Relaxed structures: TiMo5

In TiMo5, every Ti atom was replaced by Ta or W. Each began in the structure of TiMo5, and the atoms and the lattice relaxed within its symmetry.

TiMo5 (C2/m), relaxed in r2SCAN (our DFT code):
{"group": "C2/m", "cell": {"a": 9.442, "b": 4.454, "c": 5.434, "beta": 125.02}, "sites": [["Mo", "2c", 0, 0, 0.5], ["Mo", "4i", 0.1634, 0.5, 0.8352], ["Mo", "4i", 0.1705, 0.5, 0.3388], ["Ti", "2a", 0, 0, 0]]}

TiMo5 (C2/m), relaxed in PBEsol (our DFT code):
{"group": "C2/m", "cell": {"a": 9.376, "b": 4.421, "c": 5.399, "beta": 125.08}, "sites": [["Mo", "2c", 0, 0, 0.5], ["Mo", "4i", 0.164, 0.5, 0.8349], ["Mo", "4i", 0.1698, 0.5, 0.3377], ["Ti", "2a", 0, 0, 0]]}

TiMo5 (C2/m), relaxed in SOGGA11 (VASP):
{"group": "C2/m", "cell": {"a": 9.441, "b": 4.454, "c": 5.434, "beta": 125.0}, "sites": [["Mo", "2c", 0, 0, 0.5], ["Mo", "4i", 0.1625, 0.5, 0.8354], ["Mo", "4i", 0.1716, 0.5, 0.3405], ["Ti", "2a", 0, 0, 0]]}

TaMo5 (C2/m), relaxed in PBEsol (our DFT code):
{"group": "C2/m", "cell": {"a": 9.452, "b": 4.462, "c": 5.455, "beta": 125.22}, "sites": [["Mo", "2c", 0, 0, 0.5], ["Mo", "4i", 0.1643, 0.5, 0.8335], ["Mo", "4i", 0.169, 0.5, 0.3372], ["Ta", "2a", 0, 0, 0]]}

TaMo5 (C2/m), relaxed in SOGGA11 (VASP):
{"group": "C2/m", "cell": {"a": 9.502, "b": 4.493, "c": 5.487, "beta": 125.18}, "sites": [["Mo", "2c", 0, 0, 0.5], ["Mo", "4i", 0.1637, 0.5, 0.8337], ["Mo", "4i", 0.1696, 0.5, 0.3382], ["Ta", "2a", 0, 0, 0]]}

WMo5 (C2/m), relaxed in SOGGA11 (VASP):
{"group": "C2/m", "cell": {"a": 9.453, "b": 4.447, "c": 5.466, "beta": 125.3}, "sites": [["Mo", "2c", 0, 0, 0.5], ["Mo", "4i", 0.1664, 0.5, 0.4988], ["Mo", "4i", 0.167, 0.5, 0.0001], ["W", "2a", 0, 0, 0]]}
